Tetragonal TaNi7 from first principles

TaNi7 was modelled from TaPd7 (I4/mmm) by replacing Pd by Ni.

Method
We optimised the atoms and lattice with plane-wave PBEsol in VASP, keeping the symmetry. We then ran r2SCAN (Quantum ESPRESSO) and mBEEF (VASP) on the result. For comparison we relaxed it with the machine-learned potential PET-OMat-S.

Computing times, on virtual CPUs of a shared Intel Xeon server
Method | k-points | One run
PBEsol (VASP) | 9×9×9 | not given
r2SCAN (Quantum ESPRESSO) | 9×9×9 | 7.7 min on 16 CPUs
mBEEF (VASP) | 9×9×9 | not given
PET-OMat-S | n/a | under 1 s on 1 CPU
PBEsol+DMFT (w2dynamics) | 12×12×12 | not given
One run is the wall time to compute the 8-atom cell from scratch, at fixed geometry with those k-points, plus any analysis of its bands, orbitals and charges, which differs between methods. DMFT's k-points and times are for primitive cells, which can have fewer atoms, and one run covers its bands and all the iterations of its loop.

The properties listed below are for a state with no moment on Ni. mBEEF is a meta-GGA that was fitted to molecules, solids and adsorption together. The density of states is a broadened average over interpolated bands, and can be 20% or more from the value at the Fermi level itself.

Structure
data_TaNi7
_symmetry_space_group_name_H-M 'I4/mmm'
_symmetry_Int_Tables_number 139
_cell_length_a 3.57
_cell_length_b 3.57
_cell_length_c 13.967
_cell_angle_alpha 90
_cell_angle_beta 90
_cell_angle_gamma 90
loop_
_atom_site_label
_atom_site_fract_x
_atom_site_fract_y
_atom_site_fract_z
Ni1 0 0 0.5
Ni2 0 0 0.252
Ni3 0 0.5 0.1286
Ta1 0 0 0

Properties
Property | Method and value
Formation energy (eV/atom) | PBEsol gives −0.180, PET-OMat-S gives −0.161
Volume per atom (Å³) | PBEsol gives 11.13, PET-OMat-S gives 11.55
Bulk modulus (GPa) | PET-OMat-S gives 205
Density of states at E_F (states/eV per atom) | PBEsol gives 1.23, r2SCAN gives 1.07, mBEEF gives 1.10

It has no band gap in PBEsol, and the states at the Fermi level are mainly Ni d. Dynamical mean-field theory (PBEsol+DMFT in w2dynamics; U = 8.5 eV and J = 0.93 eV on Ni d) describes the paramagnet at 600 K. Such results depend on U and J. The paramagnet is a Fermi liquid. It has a mass enhancement of 1.8 and no large unscreened d moment.

Stability
At 0 K, PET-OMat-S finds no imaginary vibration in a supercell of 32 atoms.